Relaxed structures: ZrCuInBi

Films of ZrCuInBi with (100) faces were cut to different thicknesses. Each has the bulk's composition, and bare surfaces. Indices refer to the conventional cell of the ordered crystal (P4/nmm). The in-plane lattice was held at the bulk's, and all atoms relaxed.

The (100) surface of ZrCuInBi (P4/nmm), 4.2 Å film, relaxed in PBE (GPAW):
8
Lattice="4.1676 0 0 0 9.8314 0 0 0 15.0892" pbc="T T F"
Bi 0 0.222 5.237
Cu 2.084 8.522 6.168
Zr 2.084 1.378 7.161
In 0 3.759 7.55
In 2.084 6.073 7.54
Zr 0 8.453 7.928
Cu 0 1.309 8.921
Bi 2.084 9.61 9.853

The (100) surface of ZrCuInBi (P4/nmm), 6.3 Å film, relaxed in PBE (GPAW):
12
Lattice="4.1676 0 0 0 9.8314 0 0 0 17.1784" pbc="T T F"
Bi 0 1.505 6.263
In 2.084 5.296 6.297
Zr 0 7.864 6.577
Cu 2.084 9.678 6.698
Cu 0 0.073 8.589
Zr 2.084 2.285 8.589
In 0 4.613 8.589
Bi 2.084 7.591 8.589
Cu 2.084 9.678 10.481
Zr 0 7.864 10.602
Bi 0 1.505 10.915
In 2.084 5.296 10.881
